La2YAlAs4 (P2/m)

La2YAlAs4 was built from La2YScAs4 (P2/m) by replacing Sc by Al.

The geometry is from r2SCAN (VASP, 500 eV cutoff) under symmetry constraints. Values from PBEsol (VASP) and the machine-learned potential PET-OMat-S follow a separate relaxation.

Computing times, on virtual CPUs of a shared AMD EPYC server
Method | k-points | One run
r2SCAN (VASP) | 6×10×6 | not given
r2SCAN (GPAW) | 6×10×6 | 49 min on 8 CPUs
PBEsol (VASP) | 6×10×6 | not given
HSE06 (VASP) | 6×8×6 | not given
PET-OMat-S | n/a | under 1 s on 1 CPU
One run is the wall time to compute the 8-atom cell from scratch, at fixed geometry with those k-points, plus any analysis of its bands, orbitals and charges, which differs between methods. HSE06 (VASP) takes its exact exchange from every second k-point along each axis.

The density of states is a broadened average over interpolated bands, and can be 20% or more from the value at the Fermi level itself.

Monoclinic, P2/m (No. 10), with a = 7.227 Å, b = 4.148 Å, c = 7.339 Å, β = 111.0°
Al 1g (1/2, 0, 1/2)
As 2m (0.737, 0, 0.245), 2n (0.288, 1/2, 0.277)
Y 1e (1/2, 1/2, 0)
La 1a (0, 0, 0), 1f (0, 1/2, 1/2)

Property | r2SCAN | PBEsol | PET-OMat-S
Formation energy (eV/atom) | −1.326 | −1.101 | −1.097
Volume per atom (Å³) | 25.68 | 24.79 | 25.83
Bulk modulus (GPa) | n/a | n/a | 62
Density of states at E_F (states/eV per atom) | 0.04 | 0.11 | n/a

It has no band gap in r2SCAN.

At 0 K, PET-OMat-S finds it unstable, with imaginary vibration at the zone centre (down to 89i cm⁻¹).